Relaxed structures: MgSc2Se

Films of MgSc2Se with (11-20) faces were cut to different thicknesses. Each has the bulk's composition, and bare surfaces. Indices refer to the conventional cell of the ordered crystal (R-3m). The in-plane lattice was held at the bulk's, and all atoms relaxed.

MgSc2Se (R-3m), relaxed in PBEsol:
{"group": "R-3m", "cell": {"a": 3.584, "c": 24.06}, "sites": [["Mg", "3a", 0, 0, 0], ["Sc", "6c", 0, 0, 0.2339], ["Se", "3b", 0, 0, 0.5]]}

MgSc2Se (R-3m), relaxed in r2SCAN+D3(BJ)-ATM:
{"group": "R-3m", "cell": {"a": 3.599, "c": 24.206}, "sites": [["Mg", "3a", 0, 0, 0], ["Sc", "6c", 0, 0, 0.235], ["Se", "3b", 0, 0, 0.5]]}

The (11-20) surface of MgSc2Se (R-3m), 3.6 Å film, relaxed in r2SCAN:
8
Lattice="8.3845 0.0063 0 -1.5655 6.0672 0 0 0 14.7921" pbc="T T F"
Se 4.192 0.003 5.881
Sc 2.358 1.771 6.84
Sc 4.461 4.303 6.84
Mg -0.783 3.034 6.938
Mg 0 0 7.854
Sc 5.244 1.269 7.952
Sc 1.575 4.804 7.952
Se 3.41 3.037 8.911

The (11-20) surface of MgSc2Se (R-3m), 3.6 Å film, relaxed in PBEsol:
8
Lattice="8.2828 0 0 -1.551 6.011 0 0 0 14.7921" pbc="T T F"
Se 4.141 0 5.899
Sc 2.343 1.763 6.803
Sc 4.389 4.248 6.803
Mg -0.775 3.006 6.952
Mg 0 0 7.841
Sc 5.164 1.242 7.989
Sc 1.568 4.769 7.989
Se 3.366 3.006 8.893

The (11-20) surface of MgSc2Se (R-3m), 3.6 Å film, relaxed in r2SCAN+D3(BJ)-ATM:
8
Lattice="8.3321 0.004 0 -1.5573 6.0357 0 0 0 14.7921" pbc="T T F"
Se 4.166 0.002 5.884
Sc 2.336 1.76 6.827
Sc 4.439 4.28 6.827
Mg -0.779 3.018 6.925
Mg 0 0 7.867
Sc 5.217 1.262 7.965
Sc 1.557 4.778 7.965
Se 3.387 3.02 8.908

The (11-20) surface of MgSc2Se (R-3m), 5.4 Å film, relaxed in r2SCAN:
12
Lattice="8.3845 0.0063 0 -1.5655 6.0672 0 0 0 16.5842" pbc="T T F"
Se 4.192 0.003 6.072
Sc 2.093 1.411 6.735
Sc 4.726 4.663 6.735
Mg -0.783 3.034 6.816
Mg 0 0 8.292
Sc 5.31 1.21 8.292
Se 3.41 3.037 8.292
Sc 1.509 4.864 8.292
Sc 2.093 1.411 9.849
Mg -0.783 3.034 9.768
Sc 4.726 4.663 9.849
Se 4.192 0.003 10.512

The (11-20) surface of MgSc2Se (R-3m), 5.4 Å film, relaxed in PBEsol:
12
Lattice="8.2828 0 0 -1.551 6.011 0 0 0 16.5842" pbc="T T F"
Se 4.141 0 6.082
Sc 2.084 1.41 6.745
Sc 4.648 4.601 6.745
Mg -0.775 3.006 6.818
Mg 0 0 8.292
Sc 5.232 1.188 8.292
Se 3.366 3.006 8.292
Sc 1.5 4.823 8.292
Sc 2.084 1.41 9.839
Mg -0.775 3.006 9.766
Sc 4.648 4.601 9.839
Se 4.141 0 10.502

The (11-20) surface of MgSc2Se (R-3m), 5.4 Å film, relaxed in r2SCAN+D3(BJ)-ATM:
12
Lattice="8.3321 0.004 0 -1.5573 6.0357 0 0 0 16.5842" pbc="T T F"
Se 4.166 0.002 6.072
Sc 2.068 1.406 6.73
Sc 4.706 4.634 6.73
Mg -0.779 3.018 6.814
Mg 0 0 8.292
Sc 5.285 1.205 8.292
Se 3.387 3.02 8.292
Sc 1.489 4.835 8.292
Mg -0.779 3.018 9.77
Sc 2.068 1.406 9.854
Sc 4.706 4.634 9.854
Se 4.166 0.002 10.512

The (11-20) surface of MgSc2Se (R-3m), 7.2 Å film, relaxed in r2SCAN:
16
Lattice="8.3845 0.0063 0 -1.5655 6.0672 0 0 0 18.3763" pbc="T T F"
Se 4.192 0.003 6.152
Sc 1.953 1.237 6.736
Sc 4.866 4.836 6.736
Mg -0.783 3.034 6.824
Se 3.41 3.037 7.971
Sc 5.364 1.271 8.359
Sc 1.455 4.803 8.359
Mg 0 0 8.594
Mg -0.783 3.034 9.782
Sc 2.237 1.769 10.018
Sc 4.582 4.304 10.018
Se 4.192 0.003 10.406
Mg 0 0 11.552
Sc 5.649 1.803 11.64
Sc 1.17 4.271 11.64
Se 3.41 3.037 12.225

The (11-20) surface of MgSc2Se (R-3m), 7.2 Å film, relaxed in PBEsol:
16
Lattice="8.2828 0 0 -1.551 6.011 0 0 0 18.3763" pbc="T T F"
Se 4.141 0 6.167
Sc 1.928 1.203 6.763
Mg -0.775 3.006 6.807
Sc 4.804 4.808 6.763
Se 3.366 3.006 7.949
Sc 5.275 1.241 8.379
Sc 1.457 4.771 8.379
Mg 0 0 8.628
Mg -0.775 3.006 9.749
Sc 2.232 1.765 9.997
Sc 4.5 4.246 9.997
Se 4.141 0 10.428
Mg 0 0 11.57
Sc 5.58 1.802 11.614
Sc 1.152 4.209 11.614
Se 3.366 3.006 12.209

The (11-20) surface of MgSc2Se (R-3m), 7.2 Å film, relaxed in r2SCAN+D3(BJ)-ATM:
16
Lattice="8.3321 0.004 0 -1.5573 6.0357 0 0 0 18.3763" pbc="T T F"
Se 4.166 0.002 6.152
Sc 1.926 1.228 6.737
Sc 4.849 4.812 6.737
Mg -0.779 3.018 6.82
Se 3.387 3.02 7.972
Sc 5.336 1.262 8.359
Sc 1.439 4.778 8.359
Mg 0 0 8.609
Mg -0.779 3.018 9.768
Sc 2.218 1.76 10.017
Sc 4.557 4.28 10.017
Se 4.166 0.002 10.404
Mg 0 0 11.556
Sc 5.628 1.794 11.64
Sc 1.147 4.246 11.64
Se 3.387 3.02 12.224

The (11-20) surface of MgSc2Se (R-3m), 9.0 Å film, relaxed in r2SCAN:
20
Lattice="8.3845 0.0063 0 -1.5655 6.0672 0 0 0 20.1683" pbc="T T F"
Se 4.192 0.003 6.156
Sc 1.936 1.288 6.734
Sc 4.883 4.785 6.734
Mg -0.783 3.034 6.906
Se 3.41 3.037 8.048
Sc 5.43 1.335 8.235
Sc 1.389 4.739 8.235
Mg 0 0 8.581
Se 4.192 0.003 10.084
Sc 2.19 1.715 10.084
Mg -0.783 3.034 10.084
Sc 4.629 4.359 10.084
Mg 0 0 11.588
Sc 5.43 1.335 11.933
Sc 1.389 4.739 11.933
Se 3.41 3.037 12.12
Mg -0.783 3.034 13.263
Sc 1.936 1.288 13.434
Sc 4.883 4.785 13.434
Se 4.192 0.003 14.013

The (11-20) surface of MgSc2Se (R-3m), 9.0 Å film, relaxed in PBEsol:
20
Lattice="8.2828 0 0 -1.551 6.011 0 0 0 20.1683" pbc="T T F"
Se 4.141 0 6.176
Sc 1.922 1.265 6.763
Sc 4.81 4.746 6.763
Mg -0.775 3.006 6.894
Se 3.366 3.006 8.061
Sc 5.356 1.313 8.249
Sc 1.376 4.698 8.249
Mg 0 0 8.598
Se 4.141 0 10.084
Sc 2.181 1.707 10.084
Mg -0.775 3.006 10.084
Sc 4.551 4.304 10.084
Mg 0 0 11.57
Sc 5.356 1.313 11.92
Sc 1.376 4.698 11.92
Se 3.366 3.006 12.107
Mg -0.775 3.006 13.274
Sc 1.922 1.265 13.405
Sc 4.81 4.746 13.405
Se 4.141 0 13.992

The (11-20) surface of MgSc2Se (R-3m), 9.0 Å film, relaxed in r2SCAN+D3(BJ)-ATM:
20
Lattice="8.3321 0.004 0 -1.5573 6.0357 0 0 0 20.1683" pbc="T T F"
Se 4.166 0.002 6.16
Sc 1.911 1.277 6.737
Sc 4.864 4.763 6.737
Mg -0.779 3.018 6.91
Se 3.387 3.02 8.05
Sc 5.404 1.327 8.244
Sc 1.371 4.713 8.244
Mg 0 0 8.593
Se 4.166 0.002 10.084
Sc 2.171 1.71 10.084
Mg -0.779 3.018 10.084
Sc 4.604 4.33 10.084
Mg 0 0 11.576
Sc 5.404 1.327 11.925
Sc 1.371 4.713 11.925
Se 3.387 3.02 12.118
Mg -0.779 3.018 13.258
Sc 1.911 1.277 13.432
Sc 4.864 4.763 13.432
Se 4.166 0.002 14.008
